Computed properties of SrIrGaO6 (P312)

The starting structure is a calculated one from the Alexandria database (agm005079126).

Method
Structure relaxed by r2SCAN in our DFT code. Also run on that structure: EV93 (VASP). Relaxed separately: PBEsol (our DFT code) and the machine-learned potential SevenNet-0.

Computing times, on virtual CPUs of a shared AMD EPYC server
Method | k-points | One run
r2SCAN (our DFT code) | 7×7×6 | 58 s on 1 CPU
r2SCAN (VASP) | 7×7×6 | not given
PBEsol (our DFT code) | 7×7×6 | 30 s on 1 CPU
EV93 (VASP) | 7×7×6 | not given
r2SCAN (our DFT code, second run) | 7×7×6 | 36 s on 1 CPU
SevenNet-0 | n/a | under 1 s on 1 CPU
One run is the wall time to compute the 9-atom cell from scratch, at fixed geometry with those k-points, plus any analysis of its bands, orbitals and charges, which differs between methods.

EV93 is Engel and Vosko's GGA, whose exchange was fitted to atoms' potentials and not to energies. The density of states is a broadened average over interpolated bands, and can be 20% or more from the value at the Fermi level itself.

Structure
data_SrIrGaO6
_symmetry_space_group_name_H-M 'P312'
_symmetry_Int_Tables_number 149
_cell_length_a 5.145
_cell_length_b 5.145
_cell_length_c 5.356
_cell_angle_alpha 90
_cell_angle_beta 90
_cell_angle_gamma 120
loop_
_atom_site_label
_atom_site_fract_x
_atom_site_fract_y
_atom_site_fract_z
O1 0.628 0.011 0.3017
Ga1 0.3333 0.6667 0.5
Sr1 0 0 0
Ir1 0.6667 0.3333 0.5

Stability
At 0 K, PBEsol finds no imaginary vibration at the zone centre.

Properties
Property | Method and value
Formation energy (eV/atom) | r2SCAN gives −1.582, PBEsol gives −1.522, SevenNet-0 gives −1.484
Volume per atom (Å³) | r2SCAN gives 13.64, PBEsol gives 13.56, SevenNet-0 gives 14.05
Bulk modulus (GPa) | PBEsol gives 98, SevenNet-0 gives 84
Density of states at E_F (states/eV per atom) | r2SCAN gives 0.69, PBEsol gives 0.69, EV93 gives 0.75
Shear modulus (GPa) | PBEsol gives 39, SevenNet-0 gives 27
Debye temperature from elasticity (K) | PBEsol gives 355, SevenNet-0 gives 298
Highest phonon at Γ (cm⁻¹) | PBEsol gives 731, SevenNet-0 gives 663

It has no band gap in r2SCAN, and the states at the Fermi level are mainly O p and Ir d.